Relaxed structures: KInP2S7

Hydrostatic pressure was applied to KInP2S7. The atoms and the lattice relaxed at each pressure.

KInP2S7 (C2), relaxed in r2SCAN+D3(BJ) (our DFT code):
{"group": "C2", "cell": {"a": 8.738, "b": 9.994, "c": 6.252, "beta": 97.83}, "sites": [["In", "2a", 0, 0.4994, 0], ["K", "2b", 0, 0.0924, 0.5], ["P", "4c", 0.1992, 0.8373, 0.0892], ["S", "2a", 0, 0.9616, 0], ["S", "4c", 0.1458, 0.6751, 0.2571], ["S", "4c", 0.1725, 0.4601, 0.6993], ["S", "4c", 0.1974, 0.3101, 0.1752]]}

KInP2S7 (C2), relaxed in HSE06 (our DFT code):
{"group": "C2", "cell": {"a": 8.817, "b": 10.116, "c": 6.653, "beta": 100.48}, "sites": [["In", "2a", 0, 0.5039, 0], ["K", "2b", 0, 0.045, 0.5], ["P", "4c", 0.2027, 0.8418, 0.0817], ["S", "2a", 0, 0.9609, 0], ["S", "4c", 0.1581, 0.6793, 0.2388], ["S", "4c", 0.1656, 0.4648, 0.7189], ["S", "4c", 0.2021, 0.3184, 0.1683]]}

KInP2S7 (C2), relaxed in LDA (CP2K):
{"group": "C2", "cell": {"a": 8.678, "b": 9.83, "c": 6.078, "beta": 99.59}, "sites": [["In", "2a", 0, 0.5009, 0], ["K", "2b", 0, 0.0738, 0.5], ["P", "4c", 0.2016, 0.8388, 0.0904], ["S", "2a", 0, 0.9651, 0], ["S", "4c", 0.1519, 0.6753, 0.267], ["S", "4c", 0.1665, 0.4645, 0.6915], ["S", "4c", 0.2006, 0.3108, 0.1828]]}

KInP2S7 (C2), at 0.5 GPa, relaxed in r2SCAN (our DFT code):
{"group": "C2", "cell": {"a": 8.764, "b": 10.032, "c": 6.316, "beta": 98.27}, "sites": [["In", "2a", 0, 0.5003, 0], ["K", "2b", 0, 0.0844, 0.5], ["P", "4c", 0.2002, 0.838, 0.0877], ["S", "2a", 0, 0.961, 0], ["S", "4c", 0.1486, 0.6757, 0.2535], ["S", "4c", 0.1714, 0.4608, 0.7025], ["S", "4c", 0.198, 0.3118, 0.1746]]}

KInP2S7 (C2), at 0.5 GPa, relaxed in PBEsol (our DFT code):
{"group": "C2", "cell": {"a": 8.731, "b": 9.918, "c": 6.21, "beta": 99.52}, "sites": [["In", "2a", 0, 0.5004, 0], ["K", "2b", 0, 0.074, 0.5], ["P", "4c", 0.2013, 0.839, 0.0896], ["S", "2a", 0, 0.9644, 0], ["S", "4c", 0.1505, 0.6759, 0.2617], ["S", "4c", 0.1667, 0.4637, 0.6958], ["S", "4c", 0.2005, 0.3112, 0.1786]]}

KInP2S7 (C2), at 0.5 GPa, relaxed in HSE06 (our DFT code):
{"group": "C2", "cell": {"a": 8.767, "b": 10.073, "c": 6.435, "beta": 98.47}, "sites": [["In", "2a", 0, 0.5006, 0], ["K", "2b", 0, 0.0797, 0.5], ["P", "4c", 0.2, 0.8383, 0.0848], ["S", "2a", 0, 0.9592, 0], ["S", "4c", 0.1504, 0.6759, 0.2465], ["S", "4c", 0.1718, 0.461, 0.7099], ["S", "4c", 0.1978, 0.3143, 0.1718]]}

KInP2S7 (C2), at 0.5 GPa, relaxed in LDA (CP2K):
{"group": "C2", "cell": {"a": 8.639, "b": 9.785, "c": 5.999, "beta": 98.84}, "sites": [["In", "2a", 0, 0.499, 0], ["K", "2b", 0, 0.0895, 0.5], ["P", "4c", 0.1997, 0.8374, 0.0921], ["S", "2a", 0, 0.966, 0], ["S", "4c", 0.147, 0.6742, 0.2712], ["S", "4c", 0.1681, 0.4623, 0.687], ["S", "4c", 0.1998, 0.308, 0.1837]]}

KInP2S7 (C2), at 1 GPa, relaxed in r2SCAN (our DFT code):
{"group": "C2", "cell": {"a": 8.729, "b": 9.978, "c": 6.23, "beta": 97.89}, "sites": [["In", "2a", 0, 0.4993, 0], ["K", "2b", 0, 0.0931, 0.5], ["P", "4c", 0.1992, 0.8373, 0.0896], ["S", "2a", 0, 0.9619, 0], ["S", "4c", 0.1455, 0.6751, 0.2583], ["S", "4c", 0.1721, 0.46, 0.6981], ["S", "4c", 0.1977, 0.3097, 0.1757]]}

KInP2S7 (C2), at 1 GPa, relaxed in PBEsol (our DFT code):
{"group": "C2", "cell": {"a": 8.691, "b": 9.863, "c": 6.11, "beta": 98.89}, "sites": [["In", "2a", 0, 0.4986, 0], ["K", "2b", 0, 0.0889, 0.5], ["P", "4c", 0.1996, 0.8377, 0.0918], ["S", "2a", 0, 0.9654, 0], ["S", "4c", 0.1459, 0.6748, 0.2671], ["S", "4c", 0.168, 0.4619, 0.6904], ["S", "4c", 0.2001, 0.3084, 0.1801]]}

KInP2S7 (C2), at 1 GPa, relaxed in HSE06 (our DFT code):
{"group": "C2", "cell": {"a": 8.734, "b": 10.013, "c": 6.322, "beta": 98.25}, "sites": [["In", "2a", 0, 0.4997, 0], ["K", "2b", 0, 0.0865, 0.5], ["P", "4c", 0.1993, 0.8377, 0.0869], ["S", "2a", 0, 0.9602, 0], ["S", "4c", 0.148, 0.6754, 0.2523], ["S", "4c", 0.172, 0.4605, 0.7045], ["S", "4c", 0.1979, 0.3123, 0.1739]]}

KInP2S7 (C2), at 1 GPa, relaxed in LDA (CP2K):
{"group": "C2", "cell": {"a": 8.607, "b": 9.735, "c": 5.952, "beta": 98.76}, "sites": [["In", "2a", 0, 0.4984, 0], ["K", "2b", 0, 0.0929, 0.5], ["P", "4c", 0.199, 0.8372, 0.0931], ["S", "2a", 0, 0.9675, 0], ["S", "4c", 0.1452, 0.6741, 0.2744], ["S", "4c", 0.1678, 0.4619, 0.6843], ["S", "4c", 0.2003, 0.3066, 0.1847]]}

KInP2S7 (C2), at 2 GPa, relaxed in r2SCAN (our DFT code):
{"group": "C2", "cell": {"a": 8.669, "b": 9.876, "c": 6.114, "beta": 97.87}, "sites": [["In", "2a", 0, 0.4982, 0], ["K", "2b", 0, 0.0981, 0.5], ["P", "4c", 0.1982, 0.837, 0.0923], ["S", "2a", 0, 0.9646, 0], ["S", "4c", 0.1425, 0.6749, 0.2654], ["S", "4c", 0.1712, 0.4598, 0.6918], ["S", "4c", 0.1988, 0.307, 0.1777]]}

KInP2S7 (C2), at 2 GPa, relaxed in PBEsol (our DFT code):
{"group": "C2", "cell": {"a": 8.631, "b": 9.755, "c": 5.994, "beta": 98.8}, "sites": [["In", "2a", 0, 0.4968, 0], ["K", "2b", 0, 0.0971, 0.5], ["P", "4c", 0.1981, 0.8372, 0.0944], ["S", "2a", 0, 0.9686, 0], ["S", "4c", 0.142, 0.6745, 0.2744], ["S", "4c", 0.167, 0.4608, 0.6835], ["S", "4c", 0.2017, 0.3054, 0.1827]]}

KInP2S7 (C2), at 2 GPa, relaxed in r2SCAN+D3(BJ) (our DFT code):
{"group": "C2", "cell": {"a": 8.617, "b": 9.796, "c": 6.029, "beta": 97.82}, "sites": [["In", "2a", 0, 0.4975, 0], ["K", "2b", 0, 0.1011, 0.5], ["P", "4c", 0.1975, 0.8369, 0.094], ["S", "2a", 0, 0.9669, 0], ["S", "4c", 0.1402, 0.6749, 0.2705], ["S", "4c", 0.1706, 0.4596, 0.6871], ["S", "4c", 0.1996, 0.3052, 0.1796]]}

KInP2S7 (C2), at 2 GPa, relaxed in HSE06 (our DFT code):
{"group": "C2", "cell": {"a": 8.674, "b": 9.908, "c": 6.167, "beta": 98.09}, "sites": [["In", "2a", 0, 0.4986, 0], ["K", "2b", 0, 0.0936, 0.5], ["P", "4c", 0.1983, 0.8372, 0.0901], ["S", "2a", 0, 0.9626, 0], ["S", "4c", 0.1446, 0.6751, 0.261], ["S", "4c", 0.1715, 0.4602, 0.6966], ["S", "4c", 0.1986, 0.3094, 0.1769]]}

KInP2S7 (C2), at 2 GPa, relaxed in LDA (CP2K):
{"group": "C2", "cell": {"a": 8.551, "b": 9.641, "c": 5.878, "beta": 98.68}, "sites": [["In", "2a", 0, 0.4971, 0], ["K", "2b", 0, 0.0988, 0.5], ["P", "4c", 0.1977, 0.837, 0.0949], ["S", "2a", 0, 0.9706, 0], ["S", "4c", 0.1418, 0.6741, 0.2795], ["S", "4c", 0.1669, 0.4608, 0.6794], ["S", "4c", 0.2017, 0.3041, 0.1862]]}
